Crystal record: SrCd5 (F-43m)

This crystal was built from SrAg5 (F-43m) by replacing Ag by Cd.

We optimised the atoms and lattice with plane-wave PBEsol in our DFT code, keeping the symmetry. For comparison we relaxed it with the hybrid HSE06 (our DFT code), the machine-learned potential PET-OMat-S and r2SCAN (our DFT code).

Computing times, on virtual CPUs of a shared AMD EPYC server
Method | k-points | One run
PBEsol (our DFT code) | 8×8×8 | 33 s on 1 CPU
r2SCAN (our DFT code) | 8×8×8 | 34 s on 1 CPU
MS-PBEl (VASP) | 8×8×8 | not given
HISS (our DFT code) | 7×7×7 | 84 s on 8 CPUs
HSE06 (our DFT code) | 7×7×7 | 83 s on 8 CPUs
PET-OMat-S | n/a | under 1 s on 1 CPU
One run is the wall time to compute the 6-atom cell from scratch, at fixed geometry with those k-points, plus any analysis of its bands, orbitals and charges, which differs between methods.

A machine-learned potential finds that this structure, once disturbed, distorts and gains at least 33 meV per atom. HSE06 tends to make a metal's bands too wide and its moments too large, so a GGA is often nearer to measurement. The density of states is a broadened average over interpolated bands, and can be 20% or more from the value at the Fermi level itself.

The crystal is cubic (F-43m). Its primitive cell in fractional coordinates:
a, b, c = 5.905, 5.905, 5.905 Å; α, β, γ = 60°, 60°, 60°
Sr 0 0 0
Cd 0.75 0.75 0.75
Cd 0.3751 0.8746 0.3751
Cd 0.3751 0.3751 0.8746
Cd 0.3751 0.3751 0.3751
Cd 0.8746 0.3751 0.3751

Property | Method and value
Formation energy (eV/atom) | PBEsol gives −0.153, HSE06 gives −0.154, PET-OMat-S gives −0.157, r2SCAN gives −0.159
Volume per atom (Å³) | PBEsol gives 24.26, HSE06 gives 25.98, PET-OMat-S gives 26.49, r2SCAN gives 25.18
Density of states at E_F (states/eV per atom) | PBEsol gives 0.42, HSE06 gives 0.42, r2SCAN gives 0.40
Highest phonon at Γ (cm⁻¹) | PBEsol gives 175, HSE06 gives 161, PET-OMat-S gives 159, r2SCAN gives 167

It has no band gap in PBEsol, and the states at the Fermi level are mainly Cd p and Cd s. It has none in HISS or HSE06 either. Local-orbital LDA in the program SIESTA disagrees on the volume per atom, giving 22.22 Å³.

At 0 K, PBEsol finds it unstable against strain.